Trigonal Ga4AlIn3O12 from first principles

This crystal was derived from GaAlO3 (R-3; itself made from Al2O3 by substitution) by replacing 75% of the Al by In in an ordered pattern.

Method
Quantum ESPRESSO relaxed the cell in PBE, with PseudoDojo 0.4.1 norm-conserving PBE pseudopotentials, cutoffs of 80 Ry for the orbitals and 320 Ry for the density, and Gaussian smearing of 0.02 eV. That geometry also served for r2SCAN (VASP). A copy was also relaxed with the machine-learned potential MACE-MPA-0.

Computing times, on virtual CPUs of a shared server
Method | k-points | One run
PBE (Quantum ESPRESSO) | 5×5×5 | 4.4 min on 8 CPUs
r2SCAN (VASP) | 5×5×5 | not given
MACE-MPA-0 | n/a | under 1 s on 1 CPU
One run is the wall time to compute the 20-atom cell from scratch, at fixed geometry with those k-points, plus any analysis of its bands, orbitals and charges, which differs between methods.

Structure
The crystal is trigonal, R3 (No. 146, hexagonal axes), with a = 5.215 Å, c = 28.001 Å. Its sites are O 9b (0.0468, 0.3584, 0.0455), 9b (0.3374, 0.0218, 0.2087), 9b (0.2711, 0.3014, 0.1270), 9b (0.0225, 0.6369, 0.2880); In 3a (0, 0, 0.8201), 3a (0, 0, 0.3170), 3a (0, 0, 0.6804); Al 3a (0, 0, 0.1771); Ga 3a (0, 0, 0.9239), 3a (0, 0, 0.4279), 3a (0, 0, 0.5703), 3a (0, 0, 0.0757).

Stability
At 0 K, MACE-MPA-0 finds no imaginary vibration in a supercell of 80 atoms. Its PBE energy of mixing from GaAlO3 and GaInO3 in the R-3 structure is +26 meV/atom.

Properties
Property | Method and value
Band gap (eV) | PBE gives 1.91, r2SCAN gives 2.51
Formation energy (eV/atom) | PBE gives −1.786, MACE-MPA-0 gives −1.996
Volume per atom (Å³) | PBE gives 10.99, MACE-MPA-0 gives 10.97
Bulk modulus (GPa) | MACE-MPA-0 gives 178

In PBE the gap is indirect; the valence edge is mainly O p; the conduction edge is mainly In s, O s and Ga s.